Computed properties of ScMoFe (Imma)

The starting structure is a calculated one from the Alexandria database (agm005697464).

VASP relaxed the cell in PBEsol, with PBE PAW potentials (Sc_sv, Fe, Mo_sv), a 500 eV cutoff, Gaussian smearing of 0.1 eV. That geometry also served for r2SCAN (VASP). A copy was also relaxed with the machine-learned potential SevenNet-0.

Computing times, on virtual CPUs of a shared AMD EPYC server
Method | k-points | One run
PBEsol (VASP) | 10×10×10 | not given
r2SCAN (VASP) | 10×10×10 | not given
SevenNet-0 | n/a | under 1 s on 1 CPU
PBEsol+DMFT (w2dynamics) | 8×8×8 | 16 min on 8 CPUs
One run is the wall time to compute the 6-atom cell from scratch, at fixed geometry with those k-points, plus any analysis of its bands, orbitals and charges, which differs between methods. DMFT's k-points and times are for primitive cells, which can have fewer atoms, and one run covers its bands and all the iterations of its loop.

The density of states is a broadened average over interpolated bands, and can be 20% or more from the value at the Fermi level itself. The spins were started parallel, and another order may lie lower.

data_ScMoFe
_symmetry_space_group_name_H-M 'Imma'
_symmetry_Int_Tables_number 74
_cell_length_a 5.087
_cell_length_b 5.185
_cell_length_c 7.014
_cell_angle_alpha 90
_cell_angle_beta 90
_cell_angle_gamma 90
loop_
_atom_site_label
_atom_site_fract_x
_atom_site_fract_y
_atom_site_fract_z
Sc1 0 0.25 0.6298
Fe1 0 0 0
Mo1 0.25 0.25 0.25

Formation energy (eV/atom): PBEsol gives −0.104, SevenNet-0 gives −0.186
Spin moment per atom (μB): PBEsol gives 0.24, r2SCAN gives 0.34
Volume per atom (Å³): PBEsol gives 15.42, SevenNet-0 gives 16.57
Bulk modulus (GPa): SevenNet-0 gives 115
Density of states at E_F (states/eV per atom): PBEsol gives 0.84, r2SCAN gives 0.71

It has no band gap in PBEsol, and the states at the Fermi level are mainly Fe d and Mo d. Dynamical mean-field theory (PBEsol+DMFT in w2dynamics; U = 6.6 eV and J = 0.82 eV on Fe d; U = 3.2 eV and J = 0.53 eV on Mo d) describes the paramagnet at 600 K. Such results depend on U and J. The paramagnet is a Fermi liquid. It has a mass enhancement of 1.5 and no large unscreened d moment.

At 0 K, SevenNet-0 finds no imaginary vibration in a supercell of 48 atoms.